Relaxed structures: HfPdSi

In HfPdSi, one Si atom in 8 was replaced by As, In or Bi. All runs used one cell of 24 atoms, in which the atoms and the lattice relaxed.

HfPdSi (Pnma), relaxed in GAM (VASP):
{"group": "Pnma", "cell": {"a": 6.488, "b": 3.811, "c": 7.612}, "sites": [["Hf", "4c", 0.0297, 0.25, 0.177], ["Pd", "4c", 0.1437, 0.25, 0.5605], ["Si", "4c", 0.2397, 0.75, 0.372]]}

HfPdSi (Pnma), relaxed in LDA+SOC (our DFT code):
{"group": "Pnma", "cell": {"a": 6.477, "b": 3.811, "c": 7.466}, "sites": [["Hf", "4c", 0.0275, 0.75, 0.1784], ["Pd", "4c", 0.1425, 0.75, 0.5615], ["Si", "4c", 0.2403, 0.25, 0.3755]]}

HfPdSi (Pnma), relaxed in r2SCAN+D3(BJ)-ATM+SOC (our DFT code):
{"group": "Pnma", "cell": {"a": 6.555, "b": 3.848, "c": 7.546}, "sites": [["Hf", "4c", 0.0274, 0.25, 0.1786], ["Pd", "4c", 0.1426, 0.25, 0.562], ["Si", "4c", 0.2408, 0.75, 0.3757]]}

As substituting for Si in HfPdSi (Pnma), 1 in 8, relaxed in r2SCAN (our DFT code):
24
Lattice="-6.5724 3.8863 -0.0171 6.5724 3.8863 0.0171 -0.02 3.8863 -7.5762" pbc="T T T"
Pd -2.407 8.744 -7.2
Pd 4.201 8.744 -7.102
Si 1.68 4.858 -6.634
Si 1.673 8.744 -6.636
Hf -0.199 6.808 -6.215
Hf -0.199 10.68 -6.215
Hf -3.503 6.765 -5.174
Hf 3.07 6.838 -5.157
As -1.64 8.744 -4.766
Si -1.59 4.858 -4.737
Pd 0.951 4.858 -4.262
Pd 0.981 8.744 -4.223
Pd -0.933 2.957 -3.275
Pd -0.933 6.759 -3.275
Si 1.595 2.927 -2.845
Si 1.595 6.789 -2.845
Hf -3.117 4.858 -2.441
Hf 3.47 4.858 -2.398
Hf 0.18 4.858 -1.362
Hf 0.188 0.972 -1.341
Si -1.697 2.902 -0.928
Si -1.697 6.814 -0.928
Pd -4.24 2.904 -0.487
Pd 2.332 2.926 -0.47

As substituting for Si in HfPdSi (Pnma), 1 in 8, relaxed in PBEsol (VASP):
24
Lattice="-6.5193 3.8683 -0.0159 6.5193 3.8683 0.0159 -0.0185 3.8683 -7.5294" pbc="T T T"
Pd -2.382 8.704 -7.149
Pd 4.172 8.704 -7.061
Si 1.668 4.835 -6.592
Si 1.666 8.704 -6.593
Hf -0.198 6.779 -6.176
Hf -0.198 10.628 -6.176
Hf -3.47 6.738 -5.139
Hf 3.049 6.801 -5.123
Si -1.574 4.835 -4.709
As -1.617 8.704 -4.734
Pd 0.943 4.835 -4.233
Pd 0.97 8.704 -4.197
Pd -0.928 2.939 -3.262
Pd -0.928 6.732 -3.262
Si 1.578 2.913 -2.826
Si 1.578 6.758 -2.826
Hf -3.091 4.835 -2.426
Hf 3.443 4.835 -2.388
Hf 0.178 4.835 -1.353
Hf 0.186 0.967 -1.335
Si -1.688 2.89 -0.925
Si -1.688 6.781 -0.925
Pd -4.206 2.892 -0.479
Pd 2.313 2.911 -0.463

As substituting for Si in HfPdSi (Pnma), 1 in 8, relaxed in GAM (VASP):
24
Lattice="-6.4989 3.8248 -0.0153 6.4989 3.8248 0.0153 -0.0174 3.8248 -7.6358" pbc="T T T"
Pd -2.354 8.606 -7.238
Pd 4.167 8.606 -7.173
Si 1.683 4.781 -6.658
Si 1.67 8.606 -6.662
Hf -0.208 6.688 -6.292
Hf -0.208 10.523 -6.292
Hf -3.474 6.654 -5.189
Hf 3.025 6.733 -5.174
Si -1.557 4.781 -4.804
As -1.603 8.606 -4.815
Pd 0.951 4.781 -4.283
Pd 0.955 8.606 -4.257
Pd -0.932 2.906 -3.328
Pd -0.932 6.656 -3.328
Si 1.56 2.877 -2.835
Si 1.56 6.685 -2.835
Hf -3.067 4.781 -2.475
Hf 3.436 4.781 -2.431
Hf 0.2 0.956 -1.34
Hf 0.195 4.781 -1.349
Si -1.695 2.862 -0.973
Si -1.695 6.7 -0.973
Pd -4.194 2.863 -0.471
Pd 2.305 2.874 -0.456

As substituting for Si in HfPdSi (Pnma), 1 in 8, relaxed in LDA+SOC (our DFT code):
24
Lattice="-6.4697 3.8343 -0.0165 6.4697 3.8343 0.0165 -0.0192 3.8343 -7.4722" pbc="T T T"
Pd -2.366 8.627 -7.096
Pd 4.137 8.627 -7.006
Si 1.654 4.793 -6.54
Si 1.652 8.627 -6.541
Hf -0.199 6.721 -6.132
Hf -0.199 10.533 -6.132
Hf -3.444 6.68 -5.097
Hf 3.026 6.74 -5.081
Si -1.561 4.793 -4.674
As -1.607 8.627 -4.701
Pd 0.933 4.793 -4.2
Pd 0.959 8.627 -4.165
Pd -0.918 2.911 -3.24
Pd -0.918 6.675 -3.24
Si 1.566 2.887 -2.802
Si 1.566 6.699 -2.802
Hf -3.066 4.793 -2.411
Hf 3.418 4.793 -2.374
Hf 0.186 0.959 -1.322
Hf 0.177 4.793 -1.34
Si -1.675 2.864 -0.92
Si -1.675 6.722 -0.92
Pd -4.172 2.866 -0.475
Pd 2.298 2.886 -0.458

As substituting for Si in HfPdSi (Pnma), 1 in 8, relaxed in r2SCAN+D3(BJ)-ATM+SOC (our DFT code):
24
Lattice="-6.5494 3.8723 -0.0165 6.5494 3.8723 0.0165 -0.0192 3.8723 -7.5548" pbc="T T T"
Pd -2.397 8.713 -7.178
Pd 4.187 8.713 -7.081
Si 1.675 4.84 -6.614
Si 1.667 8.713 -6.616
Hf -0.199 6.784 -6.199
Hf -0.199 10.641 -6.199
Hf -3.49 6.741 -5.157
Hf 3.059 6.812 -5.141
As -1.633 8.713 -4.753
Si -1.584 4.84 -4.725
Pd 0.948 4.84 -4.25
Pd 0.977 8.713 -4.212
Pd -0.93 2.945 -3.266
Pd -0.93 6.736 -3.266
Si 1.59 2.917 -2.836
Si 1.59 6.764 -2.836
Hf -3.105 4.84 -2.435
Hf 3.459 4.84 -2.394
Hf 0.18 4.84 -1.357
Hf 0.188 0.968 -1.336
Si -1.691 2.892 -0.927
Si -1.691 6.789 -0.927
Pd -4.226 2.893 -0.485
Pd 2.324 2.915 -0.468

In substituting for Si in HfPdSi (Pnma), 1 in 8, relaxed in r2SCAN (our DFT code):
24
Lattice="-6.6136 3.9101 -0.0144 6.6136 3.9101 0.0144 -0.0168 3.9101 -7.6335" pbc="T T T"
Pd -2.432 8.798 -7.283
Pd 4.23 8.798 -7.152
Si 1.742 4.888 -6.699
Si 1.651 8.798 -6.697
Hf -0.163 6.766 -6.294
Hf -0.163 10.83 -6.294
Hf -3.554 6.766 -5.222
Hf 3.06 6.919 -5.207
Si -1.598 4.888 -4.765
In -1.611 8.798 -4.77
Pd 0.979 4.888 -4.304
Pd 1.028 8.798 -4.265
Pd -0.927 3.035 -3.281
Pd -0.927 6.74 -3.281
Si 1.578 2.94 -2.861
Si 1.578 6.835 -2.861
Hf -3.131 4.888 -2.447
Hf 3.442 4.888 -2.344
Hf 0.169 0.978 -1.375
Hf 0.174 4.888 -1.352
Si -1.705 2.931 -0.935
Si -1.705 6.844 -0.935
Pd -4.265 2.92 -0.497
Pd 2.349 2.945 -0.483

In substituting for Si in HfPdSi (Pnma), 1 in 8, relaxed in PBEsol (VASP):
24
Lattice="-6.5633 3.8877 -0.0163 6.5633 3.8877 0.0163 -0.0189 3.8877 -7.5871" pbc="T T T"
Pd -2.414 8.747 -7.243
Pd 4.198 8.747 -7.11
Si 1.728 4.86 -6.654
Si 1.641 8.747 -6.656
Hf -0.166 6.733 -6.255
Hf -0.166 10.761 -6.255
Hf -3.526 6.726 -5.188
Hf 3.037 6.881 -5.172
Si -1.58 4.86 -4.739
In -1.606 8.747 -4.745
Pd 0.971 4.86 -4.273
Pd 1.017 8.747 -4.237
Pd -0.922 3.014 -3.263
Pd -0.922 6.705 -3.263
Si 1.564 2.924 -2.842
Si 1.564 6.795 -2.842
Hf -3.108 4.86 -2.438
Hf 3.418 4.86 -2.334
Hf 0.172 0.972 -1.362
Hf 0.173 4.86 -1.343
Si -1.697 2.913 -0.931
Si -1.697 6.806 -0.931
Pd -4.234 2.903 -0.492
Pd 2.329 2.929 -0.476

In substituting for Si in HfPdSi (Pnma), 1 in 8, relaxed in GAM (VASP):
24
Lattice="-6.5794 3.822 -0.0072 6.5794 3.822 0.0072 -0.0082 3.822 -7.7252" pbc="T T T"
Pd -2.378 8.599 -7.371
Pd 4.214 8.599 -7.262
Si 1.772 4.777 -6.743
Si 1.661 8.599 -6.743
Hf -0.165 6.602 -6.413
Hf -0.165 10.597 -6.413
Hf -3.56 6.6 -5.244
Hf 3.02 6.777 -5.237
Si -1.578 4.777 -4.864
In -1.603 8.599 -4.849
Pd 0.978 4.777 -4.348
Pd 1.002 8.599 -4.299
Pd -0.913 2.98 -3.329
Pd -0.913 6.575 -3.329
Si 1.574 2.877 -2.86
Si 1.574 6.678 -2.86
Hf -3.108 4.777 -2.503
Hf 3.439 4.777 -2.409
Hf 0.2 0.955 -1.372
Hf 0.205 4.777 -1.336
Si -1.719 2.861 -0.986
Si -1.719 6.694 -0.986
Pd -4.249 2.858 -0.476
Pd 2.331 2.875 -0.469

In substituting for Si in HfPdSi (Pnma), 1 in 8, relaxed in LDA+SOC (our DFT code):
24
Lattice="-6.513 3.8535 -0.0159 6.513 3.8535 0.0159 -0.0185 3.8535 -7.5279" pbc="T T T"
Pd -2.393 8.67 -7.191
Pd 4.166 8.67 -7.059
Si 1.719 4.817 -6.598
Si 1.631 8.67 -6.601
Hf -0.166 6.674 -6.206
Hf -0.166 10.666 -6.206
Hf -3.497 6.667 -5.143
Hf 3.016 6.82 -5.127
Si -1.568 4.817 -4.701
In -1.596 8.67 -4.712
Pd 0.959 4.817 -4.238
Pd 1.003 8.67 -4.201
Pd -0.911 2.984 -3.239
Pd -0.911 6.65 -3.239
Si 1.554 2.899 -2.821
Si 1.554 6.735 -2.821
Hf -3.086 4.817 -2.424
Hf 3.393 4.817 -2.325
Hf 0.173 0.963 -1.348
Hf 0.174 4.817 -1.332
Si -1.688 2.886 -0.925
Si -1.688 6.747 -0.925
Pd -4.204 2.877 -0.484
Pd 2.309 2.903 -0.468

In substituting for Si in HfPdSi (Pnma), 1 in 8, relaxed in r2SCAN+D3(BJ)-ATM+SOC (our DFT code):
24
Lattice="-6.5892 3.8958 -0.0143 6.5892 3.8958 0.0143 -0.0166 3.8958 -7.6117" pbc="T T T"
Pd -2.42 8.765 -7.263
Pd 4.215 8.765 -7.132
Si 1.736 4.87 -6.679
Si 1.645 8.765 -6.676
Hf -0.164 6.742 -6.278
Hf -0.164 10.789 -6.278
Hf -3.54 6.742 -5.203
Hf 3.049 6.893 -5.189
Si -1.592 4.87 -4.753
In -1.606 8.765 -4.758
Pd 0.976 4.87 -4.292
Pd 1.023 8.765 -4.253
Pd -0.924 3.022 -3.271
Pd -0.924 6.717 -3.271
Si 1.573 2.93 -2.852
Si 1.573 6.81 -2.852
Hf -3.12 4.87 -2.443
Hf 3.431 4.87 -2.342
Hf 0.171 0.974 -1.369
Hf 0.174 4.87 -1.346
Si -1.7 2.92 -0.933
Si -1.7 6.82 -0.933
Pd -4.25 2.909 -0.495
Pd 2.339 2.935 -0.481

Bi substituting for Si in HfPdSi (Pnma), 1 in 8, relaxed in r2SCAN (our DFT code):
24
Lattice="-6.6308 3.9391 -0.0207 6.6308 3.9391 0.0207 -0.0241 3.9391 -7.6402" pbc="T T T"
Pd -2.461 8.863 -7.362
Pd 4.225 8.863 -7.167
Si 1.741 4.924 -6.699
Si 1.635 8.863 -6.712
Hf -0.169 6.805 -6.307
Hf -0.169 10.921 -6.307
Hf -3.593 6.766 -5.239
Hf 3.038 7.02 -5.219
Si -1.607 4.924 -4.78
Bi -1.655 8.863 -4.787
Pd 0.986 4.924 -4.308
Pd 1.04 8.863 -4.242
Pd -0.91 3.089 -3.247
Pd -0.91 6.759 -3.247
Si 1.611 2.972 -2.863
Si 1.611 6.875 -2.863
Hf -3.154 4.924 -2.468
Hf 3.436 4.924 -2.309
Hf 0.186 0.985 -1.36
Hf 0.182 4.924 -1.369
Si -1.704 2.937 -0.929
Si -1.704 6.91 -0.929
Pd -4.288 2.939 -0.494
Pd 2.343 2.97 -0.473

Bi substituting for Si in HfPdSi (Pnma), 1 in 8, relaxed in PBEsol (VASP):
24
Lattice="-6.5743 3.9198 -0.0202 6.5743 3.9198 0.0202 -0.0235 3.9198 -7.5928" pbc="T T T"
Pd -2.435 8.82 -7.314
Pd 4.192 8.82 -7.125
Si 1.727 4.9 -6.654
Si 1.626 8.82 -6.669
Hf -0.169 6.777 -6.268
Hf -0.169 10.862 -6.268
Hf -3.558 6.735 -5.205
Hf 3.016 6.984 -5.184
Si -1.587 4.9 -4.753
Bi -1.642 8.82 -4.757
Pd 0.977 4.9 -4.277
Pd 1.032 8.82 -4.215
Pd -0.906 3.07 -3.234
Pd -0.906 6.729 -3.234
Si 1.593 2.958 -2.844
Si 1.593 6.842 -2.844
Hf -3.125 4.9 -2.454
Hf 3.409 4.9 -2.298
Hf 0.185 0.98 -1.351
Hf 0.179 4.9 -1.36
Si -1.694 2.922 -0.925
Si -1.694 6.877 -0.925
Pd -4.251 2.925 -0.488
Pd 2.323 2.955 -0.467

Bi substituting for Si in HfPdSi (Pnma), 1 in 8, relaxed in GAM (VASP):
24
Lattice="-6.5521 3.8797 -0.0196 6.5521 3.8797 0.0196 -0.0224 3.8797 -7.7101" pbc="T T T"
Pd -2.391 8.729 -7.407
Pd 4.183 8.729 -7.248
Si 1.746 4.85 -6.728
Si 1.626 8.729 -6.746
Hf -0.181 6.696 -6.398
Hf -0.181 10.763 -6.398
Hf -3.565 6.657 -5.263
Hf 2.987 6.922 -5.243
Si -1.569 4.85 -4.862
Bi -1.64 8.729 -4.843
Pd 0.996 4.85 -4.331
Pd 1.003 8.729 -4.269
Pd -0.912 3.045 -3.309
Pd -0.912 6.655 -3.309
Si 1.577 2.926 -2.854
Si 1.577 6.773 -2.854
Hf -3.101 4.85 -2.5
Hf 3.413 4.85 -2.352
Hf 0.199 0.97 -1.364
Hf 0.202 4.85 -1.348
Si -1.703 2.895 -0.979
Si -1.703 6.804 -0.979
Pd -4.235 2.904 -0.479
Pd 2.317 2.916 -0.459

Bi substituting for Si in HfPdSi (Pnma), 1 in 8, relaxed in LDA+SOC (our DFT code):
24
Lattice="-6.5258 3.8832 -0.0219 6.5258 3.8832 0.0219 -0.0255 3.8832 -7.5358" pbc="T T T"
Pd -2.422 8.737 -7.263
Pd 4.157 8.737 -7.07
Si 1.712 4.854 -6.601
Si 1.611 8.737 -6.616
Hf -0.171 6.717 -6.223
Hf -0.171 10.758 -6.223
Hf -3.535 6.672 -5.164
Hf 2.991 6.919 -5.142
Si -1.575 4.854 -4.719
Bi -1.636 8.737 -4.728
Pd 0.968 4.854 -4.244
Pd 1.017 8.737 -4.18
Pd -0.896 3.039 -3.211
Pd -0.896 6.669 -3.211
Si 1.581 2.931 -2.82
Si 1.581 6.777 -2.82
Hf -3.102 4.854 -2.442
Hf 3.387 4.854 -2.286
Hf 0.187 0.971 -1.336
Hf 0.18 4.854 -1.345
Si -1.682 2.894 -0.921
Si -1.682 6.814 -0.921
Pd -4.218 2.896 -0.483
Pd 2.308 2.929 -0.462

Bi substituting for Si in HfPdSi (Pnma), 1 in 8, relaxed in r2SCAN+D3(BJ)-ATM+SOC (our DFT code):
24
Lattice="-6.6056 3.9228 -0.0215 6.6056 3.9228 0.0215 -0.0251 3.9228 -7.6188" pbc="T T T"
Pd -2.453 8.826 -7.344
Pd 4.207 8.826 -7.146
Si 1.732 4.903 -6.678
Si 1.627 8.826 -6.691
Hf -0.171 6.779 -6.291
Hf -0.171 10.873 -6.291
Hf -3.58 6.739 -5.223
Hf 3.026 6.99 -5.201
Si -1.601 4.903 -4.768
Bi -1.654 8.826 -4.778
Pd 0.982 4.903 -4.296
Pd 1.035 8.826 -4.23
Pd -0.906 3.075 -3.238
Pd -0.906 6.732 -3.238
Si 1.605 2.961 -2.853
Si 1.605 6.846 -2.853
Hf -3.141 4.903 -2.464
Hf 3.426 4.903 -2.307
Hf 0.187 0.981 -1.353
Hf 0.182 4.903 -1.362
Si -1.697 2.924 -0.928
Si -1.697 6.883 -0.928
Pd -4.272 2.926 -0.493
Pd 2.334 2.958 -0.471
